Relaxed structures: K2Na2OI2

Biaxial strain was applied to K2Na2OI2 in the (001) plane. Positive strain is tensile. Indices refer to the conventional cell of the ordered crystal (I4/mmm). The atoms and the rest of the lattice relaxed, so that the only stress is the imposed one.

K2Na2OI2 (I4/mmm), +1.2% biaxial strain in the (001) plane, relaxed in PBEsol (Quantum ESPRESSO):
{"group": "I4/mmm", "cell": {"a": 5.275, "c": 15.412}, "sites": [["I", "4e", 0, 0, 0.3441], ["K", "4c", 0, 0.5, 0], ["Na", "4e", 0, 0, 0.1439], ["O", "2a", 0, 0, 0]]}

K2Na2OI2 (I4/mmm), +2.4% biaxial strain in the (001) plane, relaxed in PBEsol (Quantum ESPRESSO):
{"group": "I4/mmm", "cell": {"a": 5.337, "c": 15.317}, "sites": [["I", "4e", 0, 0, 0.345], ["K", "4c", 0, 0.5, 0], ["Na", "4e", 0, 0, 0.1441], ["O", "2a", 0, 0, 0]]}

K2Na2OI2 (I4/mmm), +3.6% biaxial strain in the (001) plane, relaxed in PBEsol (Quantum ESPRESSO):
{"group": "I4/mmm", "cell": {"a": 5.4, "c": 15.227}, "sites": [["I", "4e", 0, 0, 0.3459], ["K", "4c", 0, 0.5, 0], ["Na", "4e", 0, 0, 0.1444], ["O", "2a", 0, 0, 0]]}

K2Na2OI2 (I4/mmm), +3.6% biaxial strain in the (001) plane, other dimensions held, relaxed in PBEsol (Quantum ESPRESSO):
{"group": "I4/mmm", "cell": {"a": 5.4, "c": 15.511}, "sites": [["I", "4e", 0, 0, 0.3451], ["K", "4c", 0, 0.5, 0], ["Na", "4e", 0, 0, 0.143], ["O", "2a", 0, 0, 0]]}
